Crystal record: Lu2AlGaN4 (C2/m)

Lu2AlGaN4 was built from Sc2InGaN4 (C2/m; itself made from ScN by substitution) by replacing In by Al, then replacing Sc by Lu.

Method
Our DFT code relaxed the cell in r2SCAN, with our DFT code's soft PAW datasets, plane waves to 500 eV, Gaussian smearing of 0.02 eV. That geometry also served for the hybrid HSE06 (our DFT code). A copy was also relaxed with PBEsol (our DFT code).

Computing times, on virtual CPUs of a shared AMD EPYC server
Method | k-points | One run
r2SCAN (our DFT code) | 9×9×5 | 72 s on 1 CPU
PBEsol (our DFT code) | 9×9×5 | 44 s on 1 CPU
SCAN (GPAW) | 9×9×5 | not given
mTASK (VASP) | 9×9×5 | not given
HSE06 (our DFT code) | 5×5×3 | 44 s on 1 CPU
DD-RSH-CAM (VASP) | 5×5×3 | not given
One run is the wall time to compute the 8-atom cell from scratch, at fixed geometry with those k-points, plus any analysis of its bands, orbitals and charges, which differs between methods. One run of DD-RSH-CAM (VASP) leaves out the run for its permittivity.

Structure
The crystal is monoclinic (C2/m). Its primitive cell in POSCAR format:
Lu2AlGaN4
1.0
5.3881 -0.0054 -0.0043
4.4531 3.0334 -0.0043
-0.9431 -0.2902 5.4181
N Lu Ga Al
4 2 1 1
Direct
0.1137 0.1137 0.3636
0.6124 0.6124 0.8778
0.3876 0.3876 0.1222
0.8863 0.8863 0.6364
0.2471 0.2471 0.749
0.7529 0.7529 0.251
0.5 0.5 0.5
0 0 0

Lu has 6 N at 2.29 to 2.31 Å; Al has 6 N at 2.13 to 2.14 Å; Ga has 6 N at 2.19 Å.

Properties
Band gap (eV): r2SCAN gives 1.47, HSE06 gives 2.20, PBEsol gives 0.93
Formation energy (eV/atom): r2SCAN gives −1.294, PBEsol gives −1.209
Volume per atom (Å³): r2SCAN gives 11.08, PBEsol gives 10.98
Mean static permittivity: r2SCAN gives 37.7, PBEsol gives 38.8
Bulk modulus (GPa): PBEsol gives 206
Harmonic-mean hole mass (m_e): r2SCAN gives 0.47, PBEsol gives 0.44

In r2SCAN the gap is indirect; the valence edge is mainly N p; the conduction edge is mainly Lu d.

Stability
At 0 K, r2SCAN finds no imaginary vibration at the zone centre.